Relaxed structures: Rb2SrSn2Se4

Films of Rb2SrSn2Se4 were cut with (010) or (100) faces. Each has the bulk's composition, and bare surfaces. Indices refer to the conventional cell of the ordered crystal (C2/m). The in-plane lattice was held at the bulk's, and all atoms relaxed.

The (100) surface of Rb2SrSn2Se4 (C2/m), 7.9 Å film, relaxed in HSE06:
9
Lattice="4.2605 0 0 0 8.8611 0 0 0 19.2038" pbc="T T F"
Sn 0 2.964 6.39
Se 2.13 4.706 6.58
Rb 2.13 8.078 7.793
Se 0 1.993 8.926
Sr 2.13 4.232 9.602
Se 0 6.471 10.278
Rb 2.13 0.386 11.411
Se 2.13 3.758 12.624
Sn 0 5.5 12.813

The (100) surface of Rb2SrSn2Se4 (C2/m), 7.9 Å film, relaxed in PBEsol:
9
Lattice="4.2023 0 0 0 8.7282 0 0 0 19.2038" pbc="T T F"
Sn 0 2.883 6.443
Se 2.101 4.642 6.602
Rb 2.101 7.973 7.816
Se 0 1.934 8.986
Sr 2.101 4.169 9.602
Se 0 6.403 10.217
Rb 2.101 0.365 11.387
Se 2.101 3.696 12.602
Sn 0 5.454 12.761

The (100) surface of Rb2SrSn2Se4 (C2/m), 7.9 Å film, relaxed in r2SCAN:
9
Lattice="4.2501 0 0 0 8.8581 0 0 0 19.2038" pbc="T T F"
Sn 0 2.913 6.415
Se 2.125 4.67 6.573
Rb 2.125 8.085 7.789
Se 0 1.981 8.97
Sr 2.125 4.231 9.602
Se 0 6.481 10.234
Rb 2.125 0.376 11.415
Se 2.125 3.792 12.63
Sn 0 5.549 12.789
